Computed properties of Fe5Ni4Si3 (Imm2)

This crystal was modelled from Fe3Si (Fm-3m) by replacing 44.4% of the Fe by Co in an ordered pattern, then replacing Co by Ni.

Method
Structure relaxed by r2SCAN in a DFT program. Relaxed separately: the hybrid HSE06 and PBEsol.

Computing times, on virtual CPUs of a shared AMD EPYC server
Method | k-points | One run
r2SCAN | 8×8×8 | 2.7 min on 4 CPUs
PBEsol | 8×8×8 | 2.9 min on 4 CPUs
r2SCAN (second run) | 8×8×8 | 2.1 min on 2 CPUs
HSE06 | 8×8×8 | 4.7 min on 16 CPUs
HISS | 8×8×8 | 4 min on 16 CPUs
One run is the wall time to compute the 12-atom cell from scratch, at fixed geometry with those k-points, plus any analysis of its bands, orbitals and charges, which differs between methods.

A machine-learned potential finds that this structure, once disturbed, distorts and gains at least 8 meV per atom. r2SCAN tends to overstate a metal's moments. HSE06 tends to make a metal's bands too wide and its moments too large, so a GGA is often nearer to measurement. The density of states is a broadened average over interpolated bands, and can be 20% or more from the value at the Fermi level itself. Bulk Fe5Ni4Si3 was computed with parallel spins. At its relaxed geometry under PBEsol, one antiparallel start ends about 30 meV per magnetic atom higher, and no other order was tried.

Structure
The crystal is orthorhombic (Imm2). Its primitive cell in fractional coordinates:
a, b, c = 3.976, 5.617, 6.881 Å; α, β, γ = 65.91°, 106.79°, 90°
Si 0.9996 0.4986 0.9992
Si 0.3333 0.1698 0.6667
Si 0.6671 0.8311 0.3341
Fe 0.9998 0.0007 0.9996
Fe 0.3333 0.6661 0.6667
Fe 0.6669 0.3336 0.3337
Fe 0.499 0.7511 0.998
Fe 0.1677 0.0824 0.3354
Ni 0.5017 0.2491 0.0034
Ni 0.8333 0.914 0.6667
Ni 0.165 0.5859 0.33
Ni 0.8333 0.4175 0.6667

Stability
At 0 K, the machine-learned potential SevenNet-0 finds it unstable, with imaginary vibration at the zone centre (down to 57i cm⁻¹).

Properties
Method | Formation energy (eV/atom) | Spin moment per atom (μB) | Volume per atom (Å³) | Density of states within 0.4 eV of E_F (states/eV per atom)
r2SCAN | −0.309 | 1.18 | 11.09 | 0.54
HSE06 | −0.349 | 1.33 | 11.34 | 0.29
PBEsol | −0.343 | 1.01 | 10.80 | 0.87

It has no band gap in r2SCAN, and the states at the Fermi level are mainly Fe d and Ni d. It has none in HSE06 or HISS either.